Relaxed structures: CsAgCl2

Films of CsAgCl2 with (001) faces were cut to different thicknesses. Each has the bulk's composition, and bare surfaces. The in-plane lattice was held at the bulk's, and all atoms relaxed.

CsAgCl2 (Cmcm), relaxed in PBE (Quantum ESPRESSO):
{"group": "Cmcm", "cell": {"a": 4.465, "b": 19.522, "c": 5.772}, "sites": [["Ag", "4c", 0, 0.2007, 0.75], ["Cl", "4c", 0, 0.0704, 0.75], ["Cl", "4c", 0, 0.2261, 0.25], ["Cs", "4c", 0, 0.4145, 0.75]]}

The (001) surface of CsAgCl2 (Cmcm), 5.8 Å film, relaxed in PBE (Quantum ESPRESSO):
8
Lattice="10.013 0.0045 0 -0.9973 4.3519 0 0 0 15.8887" pbc="T T F"
Cl 4.349 0.997 6.353
Cs 1.067 2.535 6.618
Cl 7.673 4.049 6.648
Ag 5.21 3.484 6.663
Cl 1.343 0.308 9.241
Ag 3.806 0.872 9.226
Cs 7.949 1.822 9.27
Cl 4.667 3.36 9.536

The (001) surface of CsAgCl2 (Cmcm), 8.7 Å film, relaxed in PBE (Quantum ESPRESSO):
12
Lattice="10.013 0.0045 0 -0.9973 4.3519 0 0 0 18.7774" pbc="T T F"
Cl 4.359 0.999 6.306
Ag 5.255 3.494 6.519
Cs 1.029 2.526 6.638
Cl 7.723 4.06 6.649
Cl 1.392 0.319 9.389
Ag 3.855 0.883 9.389
Cs 7.783 1.784 9.389
Cl 4.622 3.349 9.389
Cs 1.029 2.526 12.14
Cl 7.723 4.06 12.129
Ag 5.255 3.494 12.259
Cl 4.359 0.999 12.471

The (001) surface of CsAgCl2 (Cmcm), 11.6 Å film, relaxed in PBE (Quantum ESPRESSO):
16
Lattice="10.013 0.0045 0 -0.9973 4.3519 0 0 0 21.6661" pbc="T T F"
Cl 4.224 0.968 6.221
Ag 5.148 3.47 6.52
Cs 0.844 2.484 6.623
Cl 7.61 4.034 6.687
Ag 3.764 0.863 9.038
Cl 4.532 3.329 9.323
Cl 1.314 0.301 9.367
Cs 7.697 1.764 9.483
Cs 1.319 2.592 12.183
Cl 4.484 1.028 12.343
Cl 7.702 4.055 12.299
Ag 5.252 3.494 12.629
Cl 1.406 0.322 14.979
Cs 8.171 1.873 15.043
Ag 3.868 0.886 15.146
Cl 4.792 3.388 15.445
